CaCuZrO4 (I4mm)

The starting structure is that of Gd2CuO4 (I4/mmm), with Gd replaced by equal parts of Ca and Zr in one ordered arrangement.

Method
The geometry is from PBEsol (GPAW, 800 eV cutoff) under symmetry constraints. Values from the machine-learned potential SevenNet-l3i5 follow a separate relaxation.

Computing times, on virtual CPUs of a shared server
Method | k-points | One run
PBEsol (GPAW) | 9×9×9 | 1.9 min on 8 CPUs
r2SCAN (VASP) | 9×9×9 | not given
SevenNet-l3i5 | n/a | under 1 s on 1 CPU
One run is the wall time to compute the 7-atom cell from scratch, at fixed geometry with those k-points, plus any analysis of its bands, orbitals and charges, which differs between methods.

A machine-learned potential finds that this structure, once disturbed, distorts and gains at least 66 meV per atom. The density of states is a broadened average over interpolated bands, and can be 20% or more from the value at the Fermi level itself. The orbitals' densities at the program's own Fermi level add up to more than the PBEsol density of states. Two such values in three are over 10% too low, and some by half.

Properties
Property | PBEsol | SevenNet-l3i5
Formation energy (eV/atom) | −2.466 | −2.367
Volume per atom (Å³) | 11.45 | 11.98
Density of states at E_F (states/eV per atom) | 0.09 | n/a

It has no band gap in PBEsol, and the states at the Fermi level are mainly Cu d and O p.

Stability
At 0 K, SevenNet-l3i5 finds it unstable, with imaginary vibration at the zone centre (down to 54i cm⁻¹).

Structure
The crystal is tetragonal (I4mm). Its primitive cell in extended XYZ format, in Å:
7
Lattice="0 -3.7454 0 -3.7454 0 0 1.8727 -1.8727 -5.7152" pbc="T T T"
O -1.873 -3.745 -5.604
O 0 -1.873 -5.604
O -1.873 -3.745 -3.017
O 0 -1.873 -3.017
Ca -1.873 -1.873 -1.687
Cu -1.873 -1.873 -5.692
Zr 0 -3.745 -3.955